Relaxed structures: Ga2Al2SbPAs2

One point defect at a time was put into Ga2Al2SbPAs2: P vacancy; Ga vacancy. The perfect cell has 32 atoms. Its lattice was held, and the atoms relaxed.

A neutral P vacancy in Ga2Al2SbPAs2 (Fmm2), 32-atom cell, spin-polarized, relaxed in r2SCAN (VASP):
{"group": "Imm2", "cell": {"a": 8.13, "b": 16.251, "c": 11.433}, "sites": [["Al", "4c", 0.2235, 0.5, 0.7488], ["Al", "4c", 0.2237, 0, 0.7654], ["Al", "8e", 0.2348, 0.2501, 0.2505], ["As", "8e", 0.2459, 0.3764, 0.8715], ["As", "8e", 0.2486, 0.1278, 0.8783], ["Ga", "4d", 0, 0.0863, 0.4883], ["Ga", "4d", 0, 0.1347, 0.0025], ["Ga", "4d", 0, 0.3678, 0.9984], ["Ga", "4d", 0, 0.3773, 0.5005], ["P", "2b", 0, 0.5, 0.6177], ["P", "4d", 0, 0.2514, 0.1266], ["Sb", "2a", 0, 0, 0.1281], ["Sb", "2b", 0, 0.5, 0.1316], ["Sb", "4d", 0, 0.2332, 0.6181]]}

A neutral P vacancy in Ga2Al2SbPAs2 (Fmm2), 32-atom cell, spin-polarized, relaxed in PBEsol (VASP) (doubtful):
{"group": "Imm2", "cell": {"a": 8.117, "b": 16.234, "c": 11.417}, "sites": [["Al", "4c", 0.1998, 0, 0.7564], ["Al", "4c", 0.2231, 0.5, 0.7498], ["Al", "8e", 0.2354, 0.2496, 0.2514], ["As", "8e", 0.2439, 0.3767, 0.8748], ["As", "8e", 0.246, 0.1262, 0.8756], ["Ga", "4d", 0, 0.088, 0.4906], ["Ga", "4d", 0, 0.1351, 0.0025], ["Ga", "4d", 0, 0.3692, 0.0036], ["Ga", "4d", 0, 0.3795, 0.4957], ["P", "2b", 0, 0.5, 0.6167], ["P", "4d", 0, 0.2509, 0.1277], ["Sb", "2a", 0, 0, 0.1286], ["Sb", "2b", 0, 0.5, 0.139], ["Sb", "4d", 0, 0.2357, 0.616]]}

A neutral Ga vacancy in Ga2Al2SbPAs2 (Fmm2), 32-atom cell, spin-polarized, relaxed in r2SCAN (VASP):
31
Lattice="0 -8.1296 0 8.1253 4.0648 5.7163 -8.1253 -4.0648 5.7163" pbc="T T T"
As -0.02 -6.09 1.405
As -0.02 -2.039 1.405
Al -2.021 -6.294 2.85
Al 2.006 -5.941 2.797
Al 2.006 -2.189 2.797
Al -2.021 -1.836 2.85
P -2.052 -8.13 4.307
Sb -2.055 -4.065 4.264
P 2.003 -4.065 4.277
Sb 2.027 0 4.289
Sb -5.723 -8.13 4.589
Ga -8.017 -4.065 5.725
Ga -4.243 -4.065 5.72
Ga 0.114 -4.065 5.735
Ga 3.904 -4.065 5.72
Ga 4.225 0 5.747
Ga 8.069 0 5.681
Ga -0.179 -8.13 5.781
As -4.152 -10.15 7.055
As -4.152 -6.109 7.055
As 0.026 -6.059 7.2
As 4.069 -6.084 7.156
As 0.026 -2.07 7.2
As 4.069 -2.046 7.156
Al -2.096 -5.947 8.48
Al -2.096 -2.182 8.48
Al 2.085 -6.197 8.628
Al 2.085 -1.933 8.628
Sb -2.061 -8.13 9.958
P -2.017 -4.065 9.968
P 2.006 0 9.999

A neutral Ga vacancy in Ga2Al2SbPAs2 (Fmm2), 32-atom cell, spin-polarized, relaxed in PBEsol (VASP):
31
Lattice="0 -8.1172 0 8.1168 4.0586 5.7083 -8.1168 -4.0586 5.7083" pbc="T T T"
As -0.025 -6.073 1.396
As -0.025 -2.045 1.396
Al 2.017 -5.922 2.779
Al 2.017 -2.195 2.779
Al -2.024 -6.3 2.863
Al -2.024 -1.817 2.863
P -6.107 -4.059 4.299
Sb -2.064 -4.059 4.265
P 2 -4.059 4.276
Sb 2.026 0 4.269
P -2.125 -8.117 4.36
Sb -5.601 -8.117 4.67
Ga -8.005 -4.059 5.725
Ga 0.112 -4.059 5.724
Ga 3.895 -4.059 5.711
Ga 4.22 0 5.732
Ga -0.188 -8.117 5.764
Ga -4.241 -4.059 5.753
As -4.153 -10.051 6.974
As -4.153 -6.183 6.974
As 4.063 -6.073 7.148
As 4.063 -2.044 7.148
As 0.032 -6.051 7.19
As 0.032 -2.066 7.19
Al -2.112 -5.95 8.446
Al -2.112 -2.167 8.446
Al 2.085 -6.175 8.639
Al 2.085 -1.943 8.639
Sb -2.058 -8.117 9.947
P -2.019 -4.059 9.933
Ga -0.043 -4.059 11.347
